Relaxed structures: Bi2S2Se

In Bi2S2Se, a fraction x of the Bi atoms was replaced by Y. Every composition used one cell of 10 atoms with 4 of these sites, and the atoms and the lattice relaxed.

Bi2S2Se (C2/m), relaxed in r2SCAN+D3(BJ) (our DFT code):
{"group": "C2/m", "cell": {"a": 7.038, "b": 4.063, "c": 9.765, "beta": 103.89}, "sites": [["Bi", "4i", 0.0973, 0.5, 0.792], ["S", "4i", 0.215, 0, 0.6443], ["Se", "2a", 0, 0, 0]]}

Bi2S2Se (C2/m), relaxed in rVV10 (our DFT code):
{"group": "C2/m", "cell": {"a": 7.173, "b": 4.141, "c": 9.706, "beta": 104.2}, "sites": [["Bi", "4i", 0.0958, 0.5, 0.7868], ["S", "4i", 0.2124, 0, 0.6355], ["Se", "2a", 0, 0, 0]]}

Bi2S2Se (C2/m), relaxed in HSE06+D3(BJ) (our DFT code):
{"group": "C2/m", "cell": {"a": 6.956, "b": 4.016, "c": 9.467, "beta": 104.19}, "sites": [["Bi", "4i", 0.096, 0.5, 0.7879], ["S", "4i", 0.2121, 0, 0.6362], ["Se", "2a", 0, 0, 0]]}

Bi2S2Se (C2/m), relaxed in rev-vdW-DF2 (CP2K):
{"group": "C2/m", "cell": {"a": 7.165, "b": 4.136, "c": 9.601, "beta": 104.38}, "sites": [["Bi", "4i", 0.0957, 0.5, 0.7862], ["S", "4i", 0.2107, 0, 0.631], ["Se", "2a", 0, 0, 0]]}

YBi3S4Se2 (Pm), relaxed in rVV10 (our DFT code):
{"group": "Pm", "cell": {"a": 7.182, "b": 4.117, "c": 9.69, "beta": 104.52}, "sites": [["Bi", "1a", 0.4016, 0, 0.2104], ["Bi", "1a", 0.5935, 0, 0.7837], ["Bi", "1b", 0.9039, 0.5, 0.2112], ["S", "1a", 0.2117, 0, 0.6525], ["S", "1a", 0.7896, 0, 0.3601], ["S", "1b", 0.2825, 0.5, 0.3614], ["S", "1b", 0.7222, 0.5, 0.6433], ["Se", "1a", 0.0075, 0, 0.9898], ["Se", "1b", 0.4878, 0.5, 0.9958], ["Y", "1b", 0.0997, 0.5, 0.7919]]}

YBi3S4Se2 (Pm), relaxed in HSE06+D3(BJ) (our DFT code):
{"group": "Pm", "cell": {"a": 6.997, "b": 4.003, "c": 9.449, "beta": 104.58}, "sites": [["Bi", "1a", 0.4007, 0, 0.2086], ["Bi", "1a", 0.5931, 0, 0.7851], ["Bi", "1b", 0.9042, 0.5, 0.2113], ["S", "1a", 0.215, 0, 0.6502], ["S", "1a", 0.7903, 0, 0.3598], ["S", "1b", 0.282, 0.5, 0.3601], ["S", "1b", 0.718, 0.5, 0.6432], ["Se", "1a", 0.0083, 0, 0.9915], ["Se", "1b", 0.4885, 0.5, 0.9972], ["Y", "1b", 0.1001, 0.5, 0.793]]}

YBiS2Se (P2/m), relaxed in rVV10 (our DFT code):
{"group": "P2/m", "cell": {"a": 7.155, "b": 4.102, "c": 9.671, "beta": 104.56}, "sites": [["Bi", "2m", 0.4072, 0, 0.2177], ["S", "2m", 0.208, 0, 0.6578], ["S", "2n", 0.2726, 0.5, 0.3545], ["Se", "1a", 0, 0, 0], ["Se", "1e", 0.5, 0.5, 0], ["Y", "2n", 0.1021, 0.5, 0.7993]]}

YBiS2Se (P2/m), relaxed in HSE06+D3(BJ) (our DFT code):
{"group": "P2/m", "cell": {"a": 6.985, "b": 4.004, "c": 9.417, "beta": 104.63}, "sites": [["Bi", "2m", 0.4077, 0, 0.2167], ["S", "2m", 0.2106, 0, 0.6549], ["S", "2n", 0.2767, 0.5, 0.3547], ["Se", "1a", 0, 0, 0], ["Se", "1e", 0.5, 0.5, 0], ["Y", "2n", 0.1021, 0.5, 0.7994]]}

YBiS2Se (P2/m), relaxed in rev-vdW-DF2 (CP2K):
{"group": "P2/m", "cell": {"a": 7.108, "b": 4.072, "c": 9.618, "beta": 104.55}, "sites": [["Bi", "2m", 0.4064, 0, 0.2173], ["S", "2m", 0.2046, 0, 0.6575], ["S", "2n", 0.2693, 0.5, 0.3566], ["Se", "1a", 0, 0, 0], ["Se", "1e", 0.5, 0.5, 0], ["Y", "2n", 0.1028, 0.5, 0.8006]]}

Y3BiS4Se2 (Pm), relaxed in rVV10 (our DFT code):
{"group": "Pm", "cell": {"a": 7.116, "b": 4.093, "c": 9.624, "beta": 104.39}, "sites": [["Bi", "1a", 0.4072, 0, 0.2173], ["S", "1a", 0.2187, 0, 0.6625], ["S", "1a", 0.7898, 0, 0.3414], ["S", "1b", 0.2738, 0.5, 0.353], ["S", "1b", 0.7236, 0.5, 0.6614], ["Se", "1a", 0.993, 0, 0.9962], ["Se", "1b", 0.5045, 0.5, 0.9916], ["Y", "1a", 0.5961, 0, 0.7879], ["Y", "1b", 0.0979, 0.5, 0.7922], ["Y", "1b", 0.8952, 0.5, 0.1965]]}

Y3BiS4Se2 (Pm), relaxed in HSE06+D3(BJ) (our DFT code):
{"group": "Pm", "cell": {"a": 6.973, "b": 4.007, "c": 9.36, "beta": 104.54}, "sites": [["Bi", "1a", 0.408, 0, 0.2165], ["S", "1a", 0.2168, 0, 0.6593], ["S", "1a", 0.7866, 0, 0.3444], ["S", "1b", 0.2786, 0.5, 0.3531], ["S", "1b", 0.7228, 0.5, 0.6582], ["Se", "1a", 0.9929, 0, 0.9973], ["Se", "1b", 0.5046, 0.5, 0.9927], ["Y", "1a", 0.5957, 0, 0.7877], ["Y", "1b", 0.098, 0.5, 0.7929], ["Y", "1b", 0.896, 0.5, 0.198]]}

Y2S2Se (R-3m), relaxed in r2SCAN+D3(BJ) (our DFT code):
{"group": "R-3m", "cell": {"a": 4.057, "c": 27.773}, "sites": [["S", "6c", 0, 0, 0.2227], ["Se", "3a", 0, 0, 0], ["Y", "6c", 0, 0, 0.4015]]}

Y2S2Se (started in R-3m), relaxed in rVV10 (our DFT code):
{"group": "C2/m", "cell": {"a": 7.083, "b": 4.09, "c": 9.557, "beta": 104.29}, "sites": [["S", "4i", 0.2213, 0, 0.6638], ["Se", "2a", 0, 0, 0], ["Y", "4i", 0.0975, 0.5, 0.7925]]}

Y2S2Se (started in R-3m), relaxed in HSE06+D3(BJ) (our DFT code):
{"group": "C2/m", "cell": {"a": 6.956, "b": 4.016, "c": 9.29, "beta": 104.46}, "sites": [["S", "4i", 0.2202, 0, 0.6607], ["Se", "2a", 0, 0, 0], ["Y", "4i", 0.0973, 0.5, 0.7919]]}
